Relaxed structures: Mn2FeNi

A uniaxial stress strained Mn2FeNi along [110]. Positive strain is tensile. The atoms and the rest of the lattice relaxed, so that the only stress is the imposed one.

Mn2FeNi (P4/mmm), spin-polarized, relaxed in PBE (VASP):
{"group": "P4/mmm", "cell": {"a": 2.875, "c": 11.435}, "sites": [["Fe", "2h", 0.5, 0.5, 0.1225], ["Mn", "1a", 0, 0, 0], ["Mn", "1b", 0, 0, 0.5], ["Mn", "2g", 0, 0, 0.2419], ["Ni", "2h", 0.5, 0.5, 0.3713]]}

Mn2FeNi (P4/mmm), -0.75% uniaxial strain along [110], spin-polarized, relaxed in PBE (VASP):
{"group": "Cmmm", "cell": {"a": 4.036, "b": 4.064, "c": 11.492}, "sites": [["Fe", "4l", 0, 0.5, 0.1224], ["Mn", "2a", 0, 0, 0], ["Mn", "2d", 0, 0, 0.5], ["Mn", "4k", 0, 0, 0.2418], ["Ni", "4l", 0, 0.5, 0.3711]]}

Mn2FeNi (P4/mmm), -1.5% uniaxial strain along [110], spin-polarized, relaxed in PBE (VASP):
{"group": "Cmmm", "cell": {"a": 4.005, "b": 4.06, "c": 11.552}, "sites": [["Fe", "4l", 0, 0.5, 0.1222], ["Mn", "2a", 0, 0, 0], ["Mn", "2d", 0, 0, 0.5], ["Mn", "4k", 0, 0, 0.2416], ["Ni", "4l", 0, 0.5, 0.3709]]}

Mn2FeNi (P4/mmm), -2.25% uniaxial strain along [110], spin-polarized, relaxed in PBE (VASP):
{"group": "Cmmm", "cell": {"a": 3.975, "b": 4.056, "c": 11.619}, "sites": [["Fe", "4l", 0, 0.5, 0.122], ["Mn", "2a", 0, 0, 0], ["Mn", "2d", 0, 0, 0.5], ["Mn", "4k", 0, 0, 0.2415], ["Ni", "4l", 0, 0.5, 0.3707]]}

Mn2FeNi (P4/mmm), -2.25% uniaxial strain along [110], other dimensions held, spin-polarized, relaxed in PBE (VASP):
{"group": "Cmmm", "cell": {"a": 3.975, "b": 4.066, "c": 11.435}, "sites": [["Fe", "4l", 0, 0.5, 0.1225], ["Mn", "2a", 0, 0, 0], ["Mn", "2d", 0, 0, 0.5], ["Mn", "4k", 0, 0, 0.2421], ["Ni", "4l", 0, 0.5, 0.3712]]}
